Relaxed structures: Nb3W5

One point defect at a time was put into Nb3W5: W vacancy (next to 8 W); W vacancy (next to 6 Nb and 2 W). The perfect cell has 32 atoms. Its lattice was held, and the atoms relaxed.

A neutral W vacancy (next to 8 W) in Nb3W5 (Im-3m), 32-atom cell, relaxed in r2SCAN:
{"group": "Fm-3m", "cell": {"a": 12.843}, "sites": [["Nb", "24d", 0, 0.25, 0.25], ["Nb", "24e", 0, 0, 0.25], ["W", "4b", 0, 0, 0.5], ["W", "8c", 0.25, 0.25, 0.25], ["W", "32f", 0.1242, 0.1242, 0.1242], ["W", "32f", 0.1253, 0.1253, 0.3747]]}

A neutral W vacancy (next to 8 W) in Nb3W5 (Im-3m), 32-atom cell, relaxed in PBEsol:
{"group": "Fm-3m", "cell": {"a": 12.765}, "sites": [["Nb", "24d", 0, 0.25, 0.25], ["Nb", "24e", 0, 0, 0.2498], ["W", "4b", 0, 0, 0.5], ["W", "8c", 0.25, 0.25, 0.25], ["W", "32f", 0.1242, 0.1242, 0.1242], ["W", "32f", 0.1253, 0.1253, 0.3747]]}

A neutral W vacancy (next to 6 Nb and 2 W) in Nb3W5 (Im-3m), 32-atom cell, relaxed in r2SCAN:
{"group": "R-3m", "cell": {"a": 9.082, "c": 22.246}, "sites": [["Nb", "18h", 0.0015, 0.5008, 0.3756], ["Nb", "18h", 0.0089, 0.5044, 0.1256], ["W", "3a", 0, 0, 0], ["W", "6c", 0, 0, 0.1261], ["W", "6c", 0, 0, 0.2498], ["W", "6c", 0, 0, 0.3756], ["W", "9d", 0, 0.5, 0.5], ["W", "9e", 0, 0.5, 0], ["W", "18h", 0.0016, 0.5008, 0.7491]]}

A neutral W vacancy (next to 6 Nb and 2 W) in Nb3W5 (Im-3m), 32-atom cell, relaxed in PBEsol:
{"group": "R-3m", "cell": {"a": 9.026, "c": 22.11}, "sites": [["Nb", "18h", 0.0015, 0.5007, 0.8755], ["Nb", "18h", 0.0081, 0.504, 0.6256], ["W", "3b", 0, 0, 0.5], ["W", "6c", 0, 0, 0.1244], ["W", "6c", 0, 0, 0.2501], ["W", "6c", 0, 0, 0.3741], ["W", "9d", 0, 0.5, 0.5], ["W", "9e", 0, 0.5, 0], ["W", "18h", 0.0014, 0.5007, 0.2492]]}
